Crystal record: TlHGeF6 (P1)

This crystal was built from TlHSnF6 (P1) by replacing Sn by Ge.

The geometry is from PBEsol (our DFT code, 420 eV cutoff). Single-point runs followed with the hybrid HSE06 (our DFT code). Values from the machine-learned potential SevenNet-0 follow a separate relaxation.

Computing times, on virtual CPUs of a shared AMD EPYC server
Method | k-points | One run
PBEsol (our DFT code) | 6×5×5 | 66 s on 1 CPU
TM (VASP) | 6×5×5 | not given
r2SCAN (VASP) | 6×5×5 | not given
HSE06 (our DFT code) | 3×3×3 | 46 s on 1 CPU
DD-r2SCANH (VASP) | 3×3×3 | not given
SevenNet-0 | n/a | under 1 s on 1 CPU
One run is the wall time to compute the 9-atom cell from scratch, at fixed geometry with those k-points, plus any analysis of its bands, orbitals and charges, which differs between methods. One run of DD-r2SCANH (VASP) leaves out the run for its permittivity.

Spin-orbit coupling is left out of the properties listed below, though the crystal holds Tl.

The crystal is triclinic (P1). Its primitive cell in POSCAR format:
TlHGeF6
1.0
4.6779 -0.089 -0.0254
-1.6176 5.4355 -0.5291
-0.1861 -0.7589 5.6697
H F Ge Tl
1 6 1 1
Direct
0.2664 0.5675 0.4701
0.0576 0.5568 0.3902
0.4449 0.1397 0.6845
0.5341 0.5891 0.5717
0.5257 0.2265 0.2381
0.9433 0.5054 0.8073
0.9117 0.1115 0.4711
0.7102 0.3324 0.5352
0.9643 0.0293 0.9523

Property | Method and value
Band gap (eV) | PBEsol gives 4.91, HSE06 gives 6.26
Formation energy (eV/atom) | PBEsol gives −2.152, SevenNet-0 gives −2.120
Volume per atom (Å³) | PBEsol gives 15.71, SevenNet-0 gives 16.80
Mean static permittivity | PBEsol gives 9.0
Bulk modulus (GPa) | PBEsol gives 12, SevenNet-0 gives 11
Harmonic-mean electron mass (m_e) | PBEsol gives 0.816

In PBEsol the gap is indirect; the valence edge is mainly Tl s and F p. In GPAW, PBEsol gives a volume per atom of 15.12 Å³. The hybrid DD-r2SCANH in the program VASP disagrees on the band gap, giving 8.90 eV. Local-orbital BLYP in the program SIESTA has no result, as its relaxation didn't settle in 14 steps. r2SCAN in our DFT code has no result, as its relaxation didn't settle in 14 steps.

At 0 K, PBEsol finds no imaginary vibration at the zone centre.